Relaxed structures from a DFT study of H on C's site in SiC (F-43m)

They can include metastable forms, forms that only their symmetry keeps from distorting, and reference structures, such as a clean host or a free molecule. Many lattices were held, and may come from another functional.

A supercell with the defect (31 C, 1 H and 32 Si atoms, charge +3), relaxed in r2SCAN:
64
Lattice="0 8.7081 0 -8.7081 0 0 0 0 8.7081" pbc="T T T"
Si -4.338 0 0.003
Si -2.192 2.172 0.004
Si -8.702 4.371 0.004
Si -6.529 6.517 0.003
C -3.265 1.089 1.088
C -5.442 3.265 1.102
C -1.08 3.259 1.074
C -7.619 5.444 1.088
C -3.266 5.444 1.09
C -5.448 7.627 1.074
C -1.086 7.621 1.102
H -7.478 0.949 1.228
Si -2.195 0.004 2.173
Si -4.338 2.173 2.177
Si -6.533 4.374 2.173
Si -2.194 4.372 2.196
Si -8.703 6.517 2.177
Si -4.348 6.526 2.19
Si -0.16 2.339 2.346
Si -6.438 8.617 2.268
C -5.448 1.102 3.258
C -1.086 1.075 3.264
C -7.604 3.265 3.264
C -3.267 3.266 3.265
C -5.444 5.443 3.262
C -1.087 5.446 3.265
C -7.632 7.627 3.258
C -3.264 7.623 3.262
Si -8.703 0 4.368
Si -6.529 2.173 4.368
Si -2.194 2.195 4.372
Si -4.352 4.36 4.354
Si -0.017 4.373 4.372
Si -6.517 6.526 4.359
Si -2.182 6.531 4.354
Si -4.348 8.695 4.359
C -7.619 1.089 5.441
C -3.266 1.087 5.441
C -5.441 3.266 5.439
C -1.085 3.264 5.447
C -7.616 5.444 5.441
C -3.265 5.443 5.442
C -5.444 7.623 5.442
C -1.087 7.62 5.439
Si -6.533 0.004 6.511
Si -8.702 2.172 6.514
Si -4.334 2.195 6.512
Si -6.51 4.372 6.513
Si -2.178 4.357 6.528
Si -4.352 6.531 6.525
Si -0.017 6.513 6.512
Si -2.194 8.688 6.513
C -5.443 1.075 7.62
C -1.08 1.102 7.626
C -7.632 3.259 7.626
C -3.26 3.264 7.621
C -5.441 5.446 7.619
C -1.085 5.438 7.621
C -7.604 7.621 7.62
C -3.267 7.62 7.619
Si -6.36 2.339 8.546
Si -0.16 8.539 8.546
Si -4.334 4.373 8.69
Si -2.194 6.513 8.69

A supercell with the defect (107 C, 1 H and 108 Si atoms, charge +3), relaxed in r2SCAN:
216
Lattice="0 13.0622 0 -13.0622 0 0 0 0 13.0622" pbc="T T T"
Si -6.522 2.178 -0.001
Si -2.204 2.173 0.004
Si -13.058 4.381 0.004
Si -8.705 8.705 -0.001
Si -0.001 8.699 -0.001
Si -10.882 10.859 0.004
Si -6.528 10.882 -0.001
Si -8.682 13.06 0.004
C -7.616 1.089 1.088
C -3.27 1.088 1.089
C -9.797 3.264 1.103
C -5.442 3.266 1.089
C -1.081 3.258 1.076
C -11.973 5.447 1.089
C -7.617 5.445 1.094
C -3.266 5.442 1.085
C -9.796 7.62 1.089
C -5.443 7.619 1.089
C -1.089 7.619 1.089
C -11.974 9.792 1.088
C -7.621 9.797 1.086
C -3.268 9.794 1.094
C -9.802 11.979 1.076
C -5.443 11.972 1.089
C -1.088 11.973 1.103
H -11.815 0.929 1.248
Si -2.205 0.001 2.176
Si -8.682 2.173 2.18
Si -4.364 2.179 2.18
Si -10.886 4.382 2.176
Si -6.527 4.356 2.18
Si -2.205 4.382 2.199
Si -8.706 6.536 2.18
Si -4.358 6.535 2.182
Si -0.002 6.542 2.18
Si -10.882 8.701 2.18
Si -6.53 8.707 2.181
Si -2.178 8.704 2.18
Si -13.058 10.859 2.18
Si -8.691 10.869 2.189
Si -4.359 10.883 2.18
Si -6.524 13.059 2.18
Si -10.792 12.969 2.27
Si -0.169 2.346 2.356
C -9.802 1.101 3.26
C -5.443 1.088 3.267
C -1.088 1.075 3.266
C -11.96 3.264 3.266
C -7.621 3.265 3.265
C -3.269 3.266 3.268
C -9.798 5.44 3.265
C -5.444 5.443 3.266
C -1.089 5.445 3.268
C -11.974 7.62 3.267
C -7.62 7.62 3.266
C -3.266 7.62 3.266
C -9.798 9.797 3.265
C -5.443 9.797 3.266
C -1.088 9.798 3.265
C -11.987 11.979 3.26
C -7.62 11.975 3.265
C -3.263 11.974 3.265
Si -10.882 2.173 4.38
Si -6.528 2.178 4.357
Si -2.207 2.195 4.385
Si -8.705 4.356 4.357
Si -4.362 4.361 4.362
Si -0.018 4.384 4.385
Si -10.882 6.536 4.356
Si -6.531 6.533 4.357
Si -2.184 6.54 4.362
Si -8.703 8.705 4.359
Si -4.356 8.708 4.357
Si -0.001 8.705 4.357
Si -10.873 10.869 4.371
Si -6.528 10.881 4.359
Si -2.179 10.882 4.357
Si -8.691 13.05 4.371
Si -13.058 13.06 4.38
Si -4.359 13.059 4.356
C -11.974 1.089 5.447
C -7.621 1.091 5.442
C -3.268 1.083 5.445
C -9.797 3.265 5.442
C -5.443 3.265 5.444
C -1.09 3.266 5.447
C -11.969 5.445 5.445
C -7.621 5.442 5.442
C -3.266 5.443 5.444
C -9.797 7.62 5.442
C -5.443 7.62 5.443
C -1.088 7.62 5.444
C -11.977 9.797 5.442
C -7.62 9.797 5.442
C -3.265 9.797 5.442
C -9.798 11.975 5.442
C -5.443 11.973 5.442
C -1.088 11.974 5.442
Si -8.705 2.178 6.534
Si -4.358 2.181 6.536
Si -0.001 2.178 6.54
Si -10.882 4.356 6.535
Si -6.53 4.357 6.532
Si -2.184 4.361 6.54
Si -8.705 6.533 6.531
Si -4.356 6.534 6.534
Si -0.003 6.535 6.536
Si -10.881 8.707 6.532
Si -6.53 8.707 6.532
Si -2.18 8.707 6.532
Si -8.703 10.881 6.534
Si -4.356 10.882 6.531
Si -0.001 10.882 6.534
Si -10.882 13.059 6.538
Si -6.53 13.059 6.532
Si -2.178 13.059 6.535
C -9.796 1.088 7.62
C -5.443 1.088 7.62
C -1.089 1.088 7.62
C -11.973 3.266 7.62
C -7.619 3.265 7.619
C -3.265 3.265 7.622
C -9.796 5.443 7.619
C -5.442 5.442 7.62
C -1.088 5.442 7.622
C -11.973 7.619 7.62
C -7.62 7.62 7.619
C -3.265 7.619 7.62
C -9.797 9.797 7.62
C -5.443 9.796 7.619
C -1.088 9.795 7.619
C -11.974 11.972 7.62
C -7.62 11.973 7.62
C -3.266 11.973 7.619
Si -10.882 2.179 8.698
Si -6.526 2.181 8.704
Si -2.177 2.179 8.705
Si -8.7 4.361 8.7
Si -4.354 4.357 8.708
Si -0.001 4.355 8.705
Si -10.88 6.535 8.704
Si -6.528 6.534 8.706
Si -2.18 6.531 8.708
Si -8.705 8.708 8.706
Si -4.356 8.706 8.706
Si -0.003 8.704 8.704
Si -10.882 10.883 8.703
Si -6.531 10.882 8.706
Si -2.184 10.877 8.7
Si -8.706 13.059 8.703
Si -4.358 13.057 8.704
Si -0.002 13.059 8.698
C -11.973 1.088 9.792
C -7.617 1.083 9.795
C -3.266 1.092 9.797
C -9.794 3.266 9.794
C -5.441 3.265 9.797
C -1.086 3.262 9.801
C -11.978 5.442 9.797
C -7.618 5.443 9.796
C -3.263 5.44 9.799
C -9.796 7.62 9.796
C -5.442 7.619 9.797
C -1.088 7.617 9.797
C -11.969 9.794 9.795
C -7.621 9.797 9.798
C -3.266 9.795 9.796
C -9.798 11.974 9.799
C -5.444 11.973 9.796
C -1.089 11.971 9.794
Si -10.886 0.001 10.857
Si -13.058 2.173 10.858
Si -8.677 2.195 10.855
Si -4.357 2.179 10.885
Si -10.863 4.382 10.857
Si -6.522 4.361 10.878
Si -2.178 4.355 10.884
Si -8.7 6.54 10.878
Si -4.354 6.531 10.882
Si -0.001 6.535 10.885
Si -10.882 8.704 10.884
Si -6.53 8.707 10.882
Si -2.184 8.699 10.878
Si -8.705 10.882 10.883
Si -4.362 10.877 10.878
Si -0.018 10.854 10.855
Si -2.205 13.04 10.857
Si -6.527 13.059 10.884
C -9.797 1.075 11.975
C -5.442 1.088 11.973
C -1.081 1.101 11.981
C -11.987 3.258 11.981
C -7.616 3.266 11.973
C -3.262 3.262 11.977
C -9.794 5.445 11.974
C -5.441 5.442 11.974
C -1.086 5.439 11.977
C -11.973 7.619 11.973
C -7.619 7.62 11.974
C -3.265 7.617 11.974
C -9.797 9.798 11.974
C -5.443 9.795 11.974
C -1.09 9.792 11.973
C -11.96 11.973 11.975
C -7.621 11.974 11.974
C -3.269 11.971 11.974
Si -10.706 2.346 12.893
Si -0.169 12.884 12.893
Si -8.677 4.384 13.044
Si -2.207 10.854 13.044
Si -4.357 4.355 13.061
Si -10.882 6.542 13.06
Si -6.526 6.535 13.059
Si -2.177 6.535 13.061
Si -4.358 8.704 13.059
Si -4.364 13.059 13.06

A supercell with the defect (31 C, 1 H and 32 Si atoms, charge +3), relaxed in HSE06 with r2SCAN's correction to the forces for the k-mesh:
64
Lattice="0 8.6873 0 -8.6873 0 0 0 0 8.6873" pbc="T T T"
Si -2.186 2.167 0.005
Si -8.68 4.36 0.005
Si -6.512 6.5 0.004
Si -4.327 8.686 0.004
C -3.258 1.084 1.088
C -1.078 3.248 1.074
C -5.43 3.254 1.103
C -7.601 5.428 1.088
C -3.259 5.429 1.09
C -5.437 7.607 1.074
C -1.084 7.6 1.103
H -7.475 0.958 1.214
Si -2.189 0.002 2.17
Si -4.327 2.168 2.173
Si -6.516 4.363 2.17
Si -2.187 4.361 2.191
Si -8.681 6.5 2.173
Si -4.337 6.51 2.185
Si -0.16 2.334 2.344
Si -6.42 8.594 2.265
C -5.437 1.098 3.252
C -1.084 1.069 3.259
C -7.586 3.254 3.259
C -3.26 3.255 3.26
C -5.432 5.427 3.257
C -1.085 5.43 3.26
C -7.615 7.607 3.252
C -3.257 7.602 3.257
Si -4.341 4.349 4.345
Si -6.501 6.51 4.349
Si -2.175 6.514 4.345
Si -4.337 8.674 4.349
Si -6.512 2.168 4.359
Si -2.188 2.188 4.363
Si -0.015 4.361 4.363
Si -8.681 8.686 4.359
C -7.601 1.084 5.431
C -3.259 1.081 5.43
C -5.429 3.255 5.429
C -1.083 3.253 5.436
C -7.599 5.429 5.43
C -3.258 5.428 5.432
C -5.432 7.602 5.432
C -1.085 7.599 5.429
Si -6.516 0.002 6.496
Si -8.68 2.167 6.499
Si -4.323 2.188 6.498
Si -2.172 4.346 6.513
Si -6.494 4.361 6.498
Si -4.341 6.514 6.51
Si -0.015 6.497 6.498
Si -2.187 8.668 6.498
C -5.43 1.069 7.605
C -1.078 1.097 7.611
C -7.615 3.248 7.611
C -3.253 3.253 7.606
C -5.429 5.43 7.604
C -1.083 5.423 7.606
C -7.586 7.6 7.605
C -3.26 7.599 7.604
Si -6.342 2.334 8.525
Si -0.16 8.516 8.525
Si -4.323 4.361 8.671
Si -2.188 6.497 8.671
